Orthorhombic Hf2WTiSi4 from first principles

This crystal was derived from Nb2WTiSi4 (Pmm2; itself made from TiSi by substitution) by replacing Nb by Hf.

Method
We optimised the atoms and lattice with plane-wave r2SCAN in our DFT code, keeping the symmetry. For comparison we relaxed it with the hybrid HSE06 (our DFT code), PBEsol (our DFT code) and the machine-learned potential MACE-MPA-0.

Computing times, on virtual CPUs of a shared AMD EPYC server
Method | k-points | One run
r2SCAN (our DFT code) | 12×5×8 | 3 min on 1 CPU
r2SCAN (VASP) | 12×5×8 | not given
PBEsol (our DFT code) | 12×5×8 | 1.8 min on 1 CPU
r2SCAN+SOC (our DFT code) | 12×5×8 | 3.5 min on 2 CPUs
HSE06 (our DFT code) | 10×4×7 | 1.9 min on 6 CPUs
HSE12 (our DFT code) | 10×4×7 | 1.8 min on 6 CPUs
MACE-MPA-0 | n/a | under 1 s on 1 CPU
One run is the wall time to compute the 8-atom cell from scratch, at fixed geometry with those k-points, plus any analysis of its bands, orbitals and charges, which differs between methods.

A machine-learned potential finds that this structure, once disturbed, distorts and gains at least 30 meV per atom. HSE06 tends to make a metal's bands too wide and its moments too large, so a GGA is often nearer to measurement. The density of states is a broadened average over interpolated bands, and can be 20% or more from the value at the Fermi level itself.

Structure
{"space_group": "Pmm2 (No. 25)", "abc_angstrom": [3.129, 8.204, 5.083], "angles": [90, 90, 90], "sites": [["Si", "2g", 0, 0.251, 0.6569], ["Si", "2h", 0.5, 0.2568, 0.0977], ["Ti", "1a", 0, 0, 0.9805], ["Hf", "1d", 0.5, 0.5, 0.4691], ["Hf", "1c", 0.5, 0, 0.4723], ["W", "1b", 0, 0.5, 0.9748]]}

Stability
At 0 K, PBEsol finds no imaginary vibration at the zone centre, though MACE-MPA-0 finds a vibration that is very soft or unstable.

Properties
Property | r2SCAN | HSE06 | PBEsol | MACE-MPA-0
Formation energy (eV/atom) | −0.296 | −0.318 | −0.396 | −0.343
Volume per atom (Å³) | 16.31 | 16.25 | 15.99 | 16.52
Bulk modulus (GPa) | n/a | n/a | 155 | 133
Density of states at E_F (states/eV per atom) | 0.53 | 0.40 | 0.55 | n/a
Shear modulus (GPa) | n/a | n/a | 70 | 48
Debye temperature from elasticity (K) | n/a | n/a | 366 | 307
Highest phonon at Γ (cm⁻¹) | n/a | n/a | 400 | 327

It has no band gap in r2SCAN, and the states at the Fermi level are mainly Ti d and Hf d. It has none in HSE06 or HSE12 either.